Relaxed structures: Al4HfTiO10

Biaxial strain was applied to Al4HfTiO10 in the (001) plane. Positive strain is tensile. Indices refer to the conventional cell of the ordered crystal (Amm2). The atoms and the rest of the lattice relaxed, so that the only stress is the imposed one.

Al4HfTiO10 (Amm2), relaxed in PBEsol (VASP):
{"group": "Amm2", "cell": {"a": 9.893, "b": 3.623, "c": 9.455}, "sites": [["Al", "4c", 0.2046, 0, 0.3612], ["Al", "4c", 0.3096, 0, 0.6387], ["Hf", "2a", 0, 0, 0.6877], ["O", "2a", 0, 0, 0.2783], ["O", "2b", 0.5, 0, 0.7347], ["O", "4c", 0.1416, 0, 0.5406], ["O", "4c", 0.1913, 0, 0.81], ["O", "4c", 0.3206, 0, 0.1879], ["O", "4c", 0.3724, 0, 0.4547], ["Ti", "2b", 0.5, 0, 0.3132]]}

Al4HfTiO10 (Amm2), -2.4% biaxial strain in the (001) plane, relaxed in r2SCAN (VASP):
{"group": "Amm2", "cell": {"a": 9.674, "b": 3.523, "c": 9.607}, "sites": [["Al", "4c", 0.2016, 0, 0.3645], ["Al", "4c", 0.3113, 0, 0.6351], ["Hf", "2a", 0, 0, 0.6887], ["O", "2a", 0, 0, 0.2846], ["O", "2b", 0.5, 0, 0.7299], ["O", "4c", 0.1411, 0, 0.5419], ["O", "4c", 0.1913, 0, 0.8108], ["O", "4c", 0.3204, 0, 0.1865], ["O", "4c", 0.3716, 0, 0.4532], ["Ti", "2b", 0.5, 0, 0.3122]]}

Al4HfTiO10 (Amm2), -2.4% biaxial strain in the (001) plane, relaxed in PBEsol (VASP):
{"group": "Amm2", "cell": {"a": 9.655, "b": 3.536, "c": 9.627}, "sites": [["Al", "4c", 0.2016, 0, 0.3641], ["Al", "4c", 0.3115, 0, 0.6354], ["Hf", "2a", 0, 0, 0.6892], ["O", "2a", 0, 0, 0.2845], ["O", "2b", 0.5, 0, 0.7307], ["O", "4c", 0.1406, 0, 0.5417], ["O", "4c", 0.1912, 0, 0.8104], ["O", "4c", 0.3206, 0, 0.187], ["O", "4c", 0.3724, 0, 0.4532], ["Ti", "2b", 0.5, 0, 0.312]]}

Al4HfTiO10 (Amm2), -1.2% biaxial strain in the (001) plane, relaxed in r2SCAN (VASP):
{"group": "Amm2", "cell": {"a": 9.793, "b": 3.566, "c": 9.517}, "sites": [["Al", "4c", 0.2034, 0, 0.3629], ["Al", "4c", 0.3102, 0, 0.6369], ["Hf", "2a", 0, 0, 0.6878], ["O", "2a", 0, 0, 0.2813], ["O", "2b", 0.5, 0, 0.7321], ["O", "4c", 0.1417, 0, 0.5412], ["O", "4c", 0.1914, 0, 0.8105], ["O", "4c", 0.3203, 0, 0.1872], ["O", "4c", 0.3716, 0, 0.4541], ["Ti", "2b", 0.5, 0, 0.313]]}

Al4HfTiO10 (Amm2), -1.2% biaxial strain in the (001) plane, relaxed in PBEsol (VASP):
{"group": "Amm2", "cell": {"a": 9.774, "b": 3.579, "c": 9.538}, "sites": [["Al", "4c", 0.2031, 0, 0.3625], ["Al", "4c", 0.3105, 0, 0.6372], ["Hf", "2a", 0, 0, 0.6884], ["O", "2a", 0, 0, 0.2815], ["O", "2b", 0.5, 0, 0.7326], ["O", "4c", 0.1412, 0, 0.5412], ["O", "4c", 0.1912, 0, 0.8102], ["O", "4c", 0.3206, 0, 0.1875], ["O", "4c", 0.3724, 0, 0.454], ["Ti", "2b", 0.5, 0, 0.3126]]}

Al4HfTiO10 (Amm2), +1.2% biaxial strain in the (001) plane, relaxed in r2SCAN (VASP):
{"group": "Amm2", "cell": {"a": 10.03, "b": 3.653, "c": 9.36}, "sites": [["Al", "4c", 0.2066, 0, 0.3603], ["Al", "4c", 0.3081, 0, 0.6399], ["Hf", "2a", 0, 0, 0.686], ["O", "2a", 0, 0, 0.2743], ["O", "2b", 0.5, 0, 0.7369], ["O", "4c", 0.1425, 0, 0.5399], ["O", "4c", 0.1919, 0, 0.8102], ["O", "4c", 0.3203, 0, 0.188], ["O", "4c", 0.3716, 0, 0.4558], ["Ti", "2b", 0.5, 0, 0.3145]]}

Al4HfTiO10 (Amm2), +1.2% biaxial strain in the (001) plane, relaxed in PBEsol (VASP):
{"group": "Amm2", "cell": {"a": 10.011, "b": 3.666, "c": 9.379}, "sites": [["Al", "4c", 0.206, 0, 0.36], ["Al", "4c", 0.3087, 0, 0.6401], ["Hf", "2a", 0, 0, 0.6869], ["O", "2a", 0, 0, 0.2749], ["O", "2b", 0.5, 0, 0.7369], ["O", "4c", 0.142, 0, 0.5401], ["O", "4c", 0.1915, 0, 0.81], ["O", "4c", 0.3206, 0, 0.1881], ["O", "4c", 0.3724, 0, 0.4554], ["Ti", "2b", 0.5, 0, 0.3139]]}

Al4HfTiO10 (Amm2), +2.4% biaxial strain in the (001) plane, relaxed in r2SCAN (VASP):
{"group": "Amm2", "cell": {"a": 10.149, "b": 3.696, "c": 9.29}, "sites": [["Al", "4c", 0.2081, 0, 0.3593], ["Al", "4c", 0.3071, 0, 0.6412], ["Hf", "2a", 0, 0, 0.685], ["O", "2a", 0, 0, 0.2705], ["O", "2b", 0.5, 0, 0.7396], ["O", "4c", 0.1428, 0, 0.5393], ["O", "4c", 0.1922, 0, 0.8101], ["O", "4c", 0.3203, 0, 0.1882], ["O", "4c", 0.3717, 0, 0.4566], ["Ti", "2b", 0.5, 0, 0.3154]]}

Al4HfTiO10 (Amm2), +2.4% biaxial strain in the (001) plane, relaxed in PBEsol (VASP):
{"group": "Amm2", "cell": {"a": 10.13, "b": 3.71, "c": 9.307}, "sites": [["Al", "4c", 0.2073, 0, 0.359], ["Al", "4c", 0.3079, 0, 0.6413], ["Hf", "2a", 0, 0, 0.686], ["O", "2a", 0, 0, 0.2712], ["O", "2b", 0.5, 0, 0.7394], ["O", "4c", 0.1423, 0, 0.5396], ["O", "4c", 0.1917, 0, 0.81], ["O", "4c", 0.3206, 0, 0.1883], ["O", "4c", 0.3725, 0, 0.4562], ["Ti", "2b", 0.5, 0, 0.3147]]}

Al4HfTiO10 (Amm2), +2.4% biaxial strain in the (001) plane, other dimensions held, relaxed in r2SCAN (VASP):
{"group": "Amm2", "cell": {"a": 10.149, "b": 3.696, "c": 9.433}, "sites": [["Al", "4c", 0.2078, 0, 0.36], ["Al", "4c", 0.3071, 0, 0.6406], ["Hf", "2a", 0, 0, 0.6837], ["O", "2a", 0, 0, 0.2691], ["O", "2b", 0.5, 0, 0.7407], ["O", "4c", 0.143, 0, 0.5391], ["O", "4c", 0.1915, 0, 0.8087], ["O", "4c", 0.3206, 0, 0.1897], ["O", "4c", 0.3714, 0, 0.4567], ["Ti", "2b", 0.5, 0, 0.3168]]}

Al4HfTiO10 (Amm2), +2.4% biaxial strain in the (001) plane, other dimensions held, relaxed in PBEsol (VASP):
{"group": "Amm2", "cell": {"a": 10.13, "b": 3.71, "c": 9.455}, "sites": [["Al", "4c", 0.2071, 0, 0.3597], ["Al", "4c", 0.3078, 0, 0.6408], ["Hf", "2a", 0, 0, 0.6846], ["O", "2a", 0, 0, 0.2697], ["O", "2b", 0.5, 0, 0.7405], ["O", "4c", 0.1425, 0, 0.5393], ["O", "4c", 0.1909, 0, 0.8085], ["O", "4c", 0.321, 0, 0.1899], ["O", "4c", 0.3722, 0, 0.4563], ["Ti", "2b", 0.5, 0, 0.3162]]}
